Computed properties of Ag8AlGa3 (Cm)

Ag8AlGa3 was built from Ag2Al (Cmmm) by replacing 75% of the Al by Ga in an ordered pattern.

PBEsol: plane-wave DFT (VASP), gave the structure
PET-MAD-S 1.6: machine-learned potential, relaxed for itself
r2SCAN: meta-GGA DFT (VASP), relaxed for itself

Computing times, on virtual CPUs of a shared AMD EPYC server
Method | k-points | One run
PBEsol (VASP) | 6×6×5 | 2.3 min on 6 CPUs
r2SCAN (VASP) | 6×6×5 | 2.5 min on 16 CPUs
PET-MAD-S 1.6 | n/a | 1.4 s on 1 CPU
One run is the wall time to compute the 12-atom cell from scratch, at fixed geometry with those k-points, plus any analysis of its bands, orbitals and charges, which differs between methods.

The density of states is a broadened average over interpolated bands, and can be 20% or more from the value at the Fermi level itself.

The crystal is monoclinic, Cm (No. 8), with a = 8.175 Å, b = 7.897 Å, c = 6.394 Å, β = 108.5°. Its sites are Ga 2a (0.832, 0, 0.332), 2a (0.333, 0, 0.330), 2a (0.168, 0, 0.669); Al 2a (0.667, 0, 0.670); Ag 4b (0.250, 0.251, 0.999), 2a (0.999, 0, 0.002), 2a (0.500, 0, 0.997), 4b (0.415, 0.251, 0.661), 4b (0.085, 0.252, 0.340).

Method | Formation energy (eV/atom) | Volume per atom (Å³) | Bulk modulus (GPa) | Density of states within 0.4 eV of E_F (states/eV per atom)
PBEsol | −0.046 | 16.31 | n/a | 0.30
PET-MAD-S 1.6 | 0.024 | 16.89 | 77 | n/a
r2SCAN | n/a | 16.79 | n/a | 0.29

It has no band gap in PBEsol.

At 0 K, PET-MAD-S 1.6 finds no imaginary vibration at the zone centre.